Relaxed structures: Hf3Ti3C4

In Hf3Ti3C4, every Hf atom was replaced by Al, Zr or Ta. Each began in the structure of Hf3Ti3C4, and the atoms and the lattice relaxed within its symmetry.

Al3Ti3C4 (P3m1), held on the lattice of Hf3Ti3C4, relaxed in PBEsol (GPAW):
{"group": "P3m1", "cell": {"a": 3.163, "c": 15.633}, "sites": [["Al", "1a", 0, 0, 0.3497], ["Al", "1b", "1/3", "2/3", 0.9981], ["Al", "1c", "2/3", "1/3", 0.8609], ["C", "1a", 0, 0, 0.5811], ["C", "1a", 0, 0, 0.9221], ["C", "1c", "2/3", "1/3", 0.0889], ["C", "1c", "2/3", "1/3", 0.4127], ["Ti", "1a", 0, 0, 0.1465], ["Ti", "1b", "1/3", "2/3", 0.494], ["Ti", "1c", "2/3", "1/3", 0.6459]]}
